Relaxed structures: RbNaH2

In RbNaH2, one Rb atom in 8 was replaced by K, Sr or Cs. All runs used one cell of 32 atoms, in which the atoms and the lattice relaxed.

RbNaH2 (P4/mmm), relaxed in r2SCAN (VASP):
{"group": "P4/mmm", "cell": {"a": 3.927, "c": 5.563}, "sites": [["H", "1b", 0, 0, 0.5], ["H", "1c", 0.5, 0.5, 0], ["Na", "1d", 0.5, 0.5, 0.5], ["Rb", "1a", 0, 0, 0]]}

RbNaH2 (P4/mmm), relaxed in PBE (VASP):
{"group": "P4/mmm", "cell": {"a": 3.953, "c": 5.578}, "sites": [["H", "1b", 0, 0, 0.5], ["H", "1c", 0.5, 0.5, 0], ["Na", "1d", 0.5, 0.5, 0.5], ["Rb", "1a", 0, 0, 0]]}

K substituting for Rb in RbNaH2 (P4/mmm), 1 in 8, relaxed in r2SCAN (VASP):
{"group": "I4/mmm", "cell": {"a": 11.041, "c": 11.066}, "sites": [["H", "4d", 0, 0.5, 0.25], ["H", "4e", 0, 0, 0.2436], ["H", "8f", 0.25, 0.25, 0.25], ["H", "8i", 0, 0.2435, 0], ["H", "8j", 0, 0.2499, 0.5], ["K", "2a", 0, 0, 0], ["Na", "16n", 0, 0.2479, 0.2449], ["Rb", "2b", 0, 0, 0.5], ["Rb", "4c", 0, 0.5, 0], ["Rb", "8h", 0.2492, 0.2492, 0.5]]}

K substituting for Rb in RbNaH2 (P4/mmm), 1 in 8, relaxed in PBE (VASP):
{"group": "I4/mmm", "cell": {"a": 11.115, "c": 11.095}, "sites": [["H", "4d", 0, 0.5, 0.25], ["H", "4e", 0, 0, 0.244], ["H", "8f", 0.25, 0.25, 0.25], ["H", "8i", 0, 0.2436, 0], ["H", "8j", 0, 0.2497, 0.5], ["K", "2a", 0, 0, 0], ["Na", "16n", 0, 0.2475, 0.2462], ["Rb", "2b", 0, 0, 0.5], ["Rb", "4c", 0, 0.5, 0], ["Rb", "8h", 0.2497, 0.2497, 0.5]]}

Sr substituting for Rb in RbNaH2 (P4/mmm), 1 in 8, relaxed in r2SCAN (VASP):
{"group": "I4/mmm", "cell": {"a": 10.999, "c": 11.004}, "sites": [["H", "4d", 0, 0.5, 0.25], ["H", "4e", 0, 0, 0.2308], ["H", "8f", 0.25, 0.25, 0.25], ["H", "8i", 0, 0.2264, 0], ["H", "8j", 0, 0.2502, 0.5], ["Na", "16n", 0, 0.2507, 0.2533], ["Rb", "2b", 0, 0, 0.5], ["Rb", "4c", 0, 0.5, 0], ["Rb", "8h", 0.2488, 0.2488, 0.5], ["Sr", "2a", 0, 0, 0]]}

Sr substituting for Rb in RbNaH2 (P4/mmm), 1 in 8, relaxed in PBE (VASP):
{"group": "I4/mmm", "cell": {"a": 11.078, "c": 11.045}, "sites": [["H", "4d", 0, 0.5, 0.25], ["H", "4e", 0, 0, 0.2301], ["H", "8f", 0.25, 0.25, 0.25], ["H", "8i", 0, 0.2254, 0], ["H", "8j", 0, 0.2502, 0.5], ["Na", "16n", 0, 0.2503, 0.2533], ["Rb", "2b", 0, 0, 0.5], ["Rb", "4c", 0, 0.5, 0], ["Rb", "8h", 0.2491, 0.2491, 0.5], ["Sr", "2a", 0, 0, 0]]}

Cs substituting for Rb in RbNaH2 (P4/mmm), 1 in 8, relaxed in r2SCAN (VASP):
{"group": "I4/mmm", "cell": {"a": 11.186, "c": 11.227}, "sites": [["Cs", "2a", 0, 0, 0], ["H", "4d", 0, 0.5, 0.25], ["H", "4e", 0, 0, 0.2579], ["H", "8f", 0.25, 0.25, 0.25], ["H", "8i", 0, 0.2578, 0], ["H", "8j", 0, 0.2501, 0.5], ["Na", "16n", 0, 0.2523, 0.2563], ["Rb", "2b", 0, 0, 0.5], ["Rb", "4c", 0, 0.5, 0], ["Rb", "8h", 0.2488, 0.2488, 0]]}

Cs substituting for Rb in RbNaH2 (P4/mmm), 1 in 8, relaxed in PBE (VASP):
{"group": "I4/mmm", "cell": {"a": 11.258, "c": 11.25}, "sites": [["Cs", "2a", 0, 0, 0], ["H", "4d", 0, 0.5, 0.25], ["H", "4e", 0, 0, 0.2575], ["H", "8f", 0.25, 0.25, 0.25], ["H", "8i", 0, 0.2575, 0], ["H", "8j", 0, 0.2504, 0.5], ["Na", "16n", 0, 0.2529, 0.2552], ["Rb", "2b", 0, 0, 0.5], ["Rb", "4c", 0, 0.5, 0], ["Rb", "8h", 0.2493, 0.2493, 0]]}
